Orthorhombic Na2Pt3O4 from first principles

This crystal was built from Na2Pd3O4 (Immm) by replacing Pd by Pt.

We optimised the atoms and lattice with plane-wave r2SCAN in VASP, keeping the symmetry. We then ran the hybrid HSE06 (VASP) on the result. For comparison we relaxed it with PBEsol (Quantum ESPRESSO) and the machine-learned potential MACE-MPA-0.

Computing times, on virtual CPUs of a shared Intel Xeon server
Method | k-points | One run
r2SCAN (VASP) | 10×10×10 | not given
r2SCAN (GPAW) | 10×10×10 | 37 min on 8 CPUs
PBEsol (Quantum ESPRESSO) | 10×10×10 | not given
LAK (VASP) | 10×10×10 | not given
TASK (GPAW) | 10×10×10 | 20 min on 8 CPUs
HSE06 (VASP) | 6×6×6 | not given
MACE-MPA-0 | n/a | under 1 s on 1 CPU
One run is the wall time to compute the 9-atom cell from scratch, at fixed geometry with those k-points, plus any analysis of its bands, orbitals and charges, which differs between methods.

Spin-orbit coupling is left out of the properties listed below, though the crystal holds Pt.

data_Na2Pt3O4
_symmetry_space_group_name_H-M 'Immm'
_symmetry_Int_Tables_number 71
_cell_length_a 3.129
_cell_length_b 5.43
_cell_length_c 13.398
_cell_angle_alpha 90
_cell_angle_beta 90
_cell_angle_gamma 90
loop_
_atom_site_label
_atom_site_fract_x
_atom_site_fract_y
_atom_site_fract_z
O1 0 0.2443 0.3864
Na1 0 0 0.2002
Pt1 0.5 0 0
Pt2 0 0.5 0.1083

Na has 4 O at 2.39 Å; Pt has 4 O at 2.05 to 2.06 Å.

At 0 K, MACE-MPA-0 finds no imaginary vibration in a supercell of 72 atoms.

Band gap (eV): r2SCAN gives 0.62, HSE06 gives 1.67, PBEsol gives 0.42
Formation energy (eV/atom): r2SCAN gives −0.960, PBEsol gives −0.808
Volume per atom (Å³): r2SCAN gives 12.65, PBEsol gives 12.58, MACE-MPA-0 gives 12.79
Bulk modulus (GPa): MACE-MPA-0 gives 102
Harmonic-mean hole mass (m_e): r2SCAN gives 0.44, PBEsol gives 0.41

In r2SCAN the gap is direct; the valence edge is mainly Pt d; the conduction edge is mainly Pt d.